Relaxed structures: Na2AcSbTe4

In Na2AcSbTe4, one Te atom in 16 (next to 2 Ac, 3 Na and 1 Sb) was replaced by P or Bi. All runs used one cell of 32 atoms, in which the atoms and the lattice relaxed.

Na2AcSbTe4 (P2/m), relaxed in r2SCAN+D3(BJ)-ATM:
{"group": "P2/m", "cell": {"a": 7.9, "b": 4.574, "c": 7.956, "beta": 109.49}, "sites": [["Ac", "1e", 0.5, 0.5, 0], ["Na", "1a", 0, 0, 0], ["Na", "1f", 0, 0.5, 0.5], ["Sb", "1g", 0.5, 0, 0.5], ["Te", "2m", 0.2511, 0, 0.733], ["Te", "2n", 0.261, 0.5, 0.2709]]}

P substituting for Te (next to 2 Ac, 3 Na and 1 Sb) in Na2AcSbTe4 (P2/m), 1 in 16, relaxed in r2SCAN (doubtful: the cells may differ in a second way, such as a distortion that only some of them made, so their differences needn't come from the stated change):
32
Lattice="5.3626 0 7.4945 2.6514 -9.175 -7.477 2.6514 9.175 -7.477" pbc="T T T"
Ac 4.039 -2.242 -11.165
Ac 4.039 2.242 -11.165
Sb 7.334 0 -11.098
P 5.376 0 -9.584
Na 6.588 -2.143 -7.61
Na 6.588 2.143 -7.61
Na 2.675 -4.564 -7.495
Na 2.675 4.564 -7.495
Na 2.771 0 -7.402
Te 7.836 0 -5.585
Te 4.103 -6.969 -5.527
Te 7.821 -4.53 -5.542
Te 4.164 -2.246 -5.521
Te 4.164 2.246 -5.521
Te 7.821 4.53 -5.542
Te 4.103 6.969 -5.527
Sb 5.229 0 -3.882
Sb 5.524 -4.564 -3.554
Sb 5.524 4.564 -3.554
Te 6.592 -6.728 -1.855
Te 2.813 -4.565 -1.872
Te 6.552 -2.343 -1.921
Te 2.799 0 -1.923
Te 6.552 2.343 -1.921
Te 2.813 4.565 -1.872
Te 6.592 6.728 -1.855
Na 4.024 -2.249 0.044
Na 0.018 0 0.014
Na 4.024 2.249 0.044
Te 5.451 0 1.74
Ac 6.658 -2.278 3.708
Ac 6.658 2.278 3.708

P substituting for Te (next to 2 Ac, 3 Na and 1 Sb) in Na2AcSbTe4 (P2/m), 1 in 16, relaxed in PBEsol:
32
Lattice="5.2766 0 7.4207 2.6171 -8.9745 -7.4094 2.6171 8.9745 -7.4094" pbc="T T T"
Ac 4.012 -2.178 -11.047
Ac 4.012 2.178 -11.047
Sb 7.439 0 -10.882
P 5.365 0 -9.476
Na 6.475 -2.077 -7.526
Na 6.475 2.077 -7.526
Na 2.678 0 -7.367
Te 4.094 -6.74 -5.457
Te 7.716 -4.404 -5.517
Te 4.087 -2.275 -5.462
Te 7.741 0 -5.53
Te 4.087 2.275 -5.462
Te 7.716 4.404 -5.517
Te 4.094 6.74 -5.457
Sb 5.32 -4.481 -3.675
Sb 5.253 0 -3.716
Sb 5.32 4.481 -3.675
Te 6.446 -6.702 -1.887
Te 2.791 -4.46 -1.85
Te 6.454 -2.228 -1.94
Te 2.78 0 -1.894
Te 6.454 2.228 -1.94
Te 2.791 4.46 -1.85
Te 6.446 6.702 -1.887
Na 7.877 -4.496 0.016
Na 3.985 -2.221 0.03
Na 0.018 0 -0.006
Na 3.985 2.221 0.03
Na 7.877 4.496 0.016
Te 5.28 0 1.777
Ac 6.552 -2.242 3.679
Ac 6.552 2.242 3.679

P substituting for Te (next to 2 Ac, 3 Na and 1 Sb) in Na2AcSbTe4 (P2/m), 1 in 16, relaxed in r2SCAN+D3(BJ)-ATM (doubtful: the cells may differ in a second way, such as a distortion that only some of them made, so their differences needn't come from the stated change):
32
Lattice="5.3223 0 7.4236 2.6338 -9.0705 -7.4081 2.6338 9.0705 -7.4081" pbc="T T T"
Ac 4.021 -2.213 -11.054
Ac 4.021 2.213 -11.054
Sb 7.354 0 -10.927
P 5.363 0 -9.458
Na 6.533 -2.113 -7.535
Na 6.533 2.113 -7.535
Na 2.646 -4.525 -7.405
Na 2.768 0 -7.371
Na 2.646 4.525 -7.405
Te 7.789 0 -5.551
Te 4.099 -6.864 -5.476
Te 7.765 -4.468 -5.524
Te 4.13 -2.259 -5.481
Te 4.13 2.259 -5.481
Te 7.765 4.468 -5.524
Te 4.099 6.864 -5.476
Sb 5.232 0 -3.787
Sb 5.435 -4.518 -3.587
Sb 5.435 4.518 -3.587
Te 6.498 -2.288 -1.904
Te 2.786 0 -1.882
Te 6.498 2.288 -1.904
Te 6.524 -6.697 -1.838
Te 2.794 -4.508 -1.833
Te 2.794 4.508 -1.833
Te 6.524 6.697 -1.838
Na 3.999 -2.232 0.041
Na 0.011 0 -0.002
Na 3.999 2.232 0.041
Te 5.404 0 1.701
Ac 6.602 -2.255 3.67
Ac 6.602 2.255 3.67

Bi substituting for Te (next to 2 Ac, 3 Na and 1 Sb) in Na2AcSbTe4 (P2/m), 1 in 16, relaxed in r2SCAN (doubtful: the cells may differ in a second way, such as a distortion that only some of them made, so their differences needn't come from the stated change):
32
Lattice="5.3081 0 7.4659 2.6952 -9.4226 -7.4985 2.6952 9.4226 -7.4985" pbc="T T T"
Sb 7.557 0 -11.392
Bi 5.476 0 -9.3
Na 6.737 -2.492 -7.479
Na 10.645 0 -7.523
Na 6.737 2.492 -7.479
Te 4.099 -7.215 -5.62
Te 7.916 -4.745 -5.608
Te 4.157 -2.22 -5.574
Te 7.884 0 -5.643
Te 4.157 2.22 -5.574
Te 7.916 4.745 -5.608
Te 4.099 7.215 -5.62
Sb 5.179 0 -3.978
Ac 9.366 -2.411 -3.837
Ac 9.366 2.411 -3.837
Sb 5.505 -4.704 -3.515
Sb 5.505 4.704 -3.515
Te 6.593 -2.491 -1.988
Te 6.593 2.491 -1.988
Te 6.607 -6.858 -1.908
Te 2.844 -4.678 -1.941
Te 2.818 0 -1.947
Te 2.844 4.678 -1.941
Te 6.607 6.858 -1.908
Na 8.005 -4.663 -0.063
Na 8.005 4.663 -0.063
Na 4.033 -2.292 -0.009
Na 4.033 2.292 -0.009
Na 7.909 0 0.093
Te 5.332 0 1.783
Ac 6.639 -2.306 3.679
Ac 6.639 2.306 3.679

Bi substituting for Te (next to 2 Ac, 3 Na and 1 Sb) in Na2AcSbTe4 (P2/m), 1 in 16, relaxed in PBEsol:
32
Lattice="5.238 0 7.342 2.6712 -9.1708 -7.3824 2.6712 9.1708 -7.3824" pbc="T T T"
Ac 4.029 -2.329 -11.107
Ac 4.029 2.329 -11.107
Sb 7.731 0 -10.989
Bi 5.435 0 -9.093
Na 6.671 -2.416 -7.382
Na 6.671 2.416 -7.382
Te 7.789 0 -5.577
Te 4.114 -6.894 -5.463
Te 7.791 -4.609 -5.533
Te 4.132 -2.291 -5.464
Te 4.132 2.291 -5.464
Te 7.791 4.609 -5.533
Te 4.114 6.894 -5.463
Sb 5.291 -4.583 -3.683
Sb 5.274 0 -3.749
Sb 5.291 4.583 -3.683
Te 6.482 -6.845 -1.969
Te 6.482 -2.313 -2.014
Te 6.482 2.313 -2.014
Te 6.482 6.845 -1.969
Te 2.807 -4.556 -1.899
Te 2.83 0 -1.889
Te 2.807 4.556 -1.899
Na 7.891 -4.587 -0.054
Na 7.891 4.587 -0.054
Na 3.984 -2.256 -0.015
Na 7.771 0 0.02
Na 3.984 2.256 -0.015
Te 5.199 0 1.788
Ac 6.574 -2.252 3.623
Ac 6.574 2.252 3.623
Na 5.235 0 7.328

Bi substituting for Te (next to 2 Ac, 3 Na and 1 Sb) in Na2AcSbTe4 (P2/m), 1 in 16, relaxed in r2SCAN+D3(BJ)-ATM (doubtful: the cells may differ in a second way, such as a distortion that only some of them made, so their differences needn't come from the stated change):
32
Lattice="5.2648 0 7.356 2.6879 -9.3288 -7.3986 2.6879 9.3288 -7.3986" pbc="T T T"
Sb 7.598 0 -11.172
Ac 4.052 -2.38 -11.138
Ac 4.052 2.38 -11.138
Bi 5.458 0 -9.135
Na 2.703 -4.635 -7.416
Na 6.699 -2.459 -7.395
Na 10.6 0 -7.448
Na 6.699 2.459 -7.395
Na 2.703 4.635 -7.416
Te 7.854 -4.692 -5.563
Te 7.84 0 -5.604
Te 7.854 4.692 -5.563
Te 4.104 -7.112 -5.536
Te 4.142 -2.232 -5.511
Te 4.142 2.232 -5.511
Te 4.104 7.112 -5.536
Sb 5.186 0 -3.883
Sb 5.441 -4.659 -3.537
Sb 5.441 4.659 -3.537
Te 6.539 -2.438 -1.966
Te 6.539 2.438 -1.966
Te 6.549 -6.834 -1.898
Te 2.819 -4.627 -1.89
Te 2.818 0 -1.894
Te 2.819 4.627 -1.89
Te 6.549 6.834 -1.898
Na 4.003 -2.282 -0.015
Na 7.852 0 0.035
Na 4.003 2.282 -0.015
Te 5.281 0 1.732
Ac 6.592 -2.285 3.621
Ac 6.592 2.285 3.621
